Relaxed structures: VCo3

In VCo3, one V atom in 8 was replaced by Ti or Mn. All runs used one cell of 32 atoms, in which the atoms and the lattice relaxed.

Ti substituting for V in VCo3 (Pm-3m), 1 in 8, relaxed in r2SCAN (doubtful: the cells may be in different spin or electronic states, so their differences needn't come from the stated change):
{"group": "Pm-3m", "cell": {"a": 6.967}, "sites": [["Co", "12i", 0, 0.2531, 0.2531], ["Co", "12j", 0.2506, 0.2506, 0.5], ["Ti", "1a", 0, 0, 0], ["V", "1b", 0.5, 0.5, 0.5], ["V", "3c", 0, 0.5, 0.5], ["V", "3d", 0, 0, 0.5]]}

Ti substituting for V in VCo3 (Pm-3m), 1 in 8, relaxed in PBEsol (doubtful: the cells may be in different spin or electronic states, so their differences needn't come from the stated change):
{"group": "Pm-3m", "cell": {"a": 6.947}, "sites": [["Co", "12i", 0, 0.2531, 0.2531], ["Co", "12j", 0.2506, 0.2506, 0.5], ["Ti", "1a", 0, 0, 0], ["V", "1b", 0.5, 0.5, 0.5], ["V", "3c", 0, 0.5, 0.5], ["V", "3d", 0, 0, 0.5]]}

Mn substituting for V in VCo3 (Pm-3m), 1 in 8, spin-polarized, relaxed in r2SCAN (doubtful):
{"group": "Pm-3m", "cell": {"a": 7.053}, "sites": [["Co", "12i", 0, 0.2528, 0.2528], ["Co", "12j", 0.2507, 0.2507, 0.5], ["Mn", "1a", 0, 0, 0], ["V", "1b", 0.5, 0.5, 0.5], ["V", "3c", 0, 0.5, 0.5], ["V", "3d", 0, 0, 0.5]]}

Mn substituting for V in VCo3 (Pm-3m), 1 in 8, spin-polarized, relaxed in PBEsol (doubtful: the cells may be in different spin or electronic states, so their differences needn't come from the stated change):
{"group": "Pm-3m", "cell": {"a": 6.923}, "sites": [["Co", "12i", 0, 0.2478, 0.2478], ["Co", "12j", 0.2498, 0.2498, 0.5], ["Mn", "1a", 0, 0, 0], ["V", "1b", 0.5, 0.5, 0.5], ["V", "3c", 0, 0.5, 0.5], ["V", "3d", 0, 0, 0.5]]}
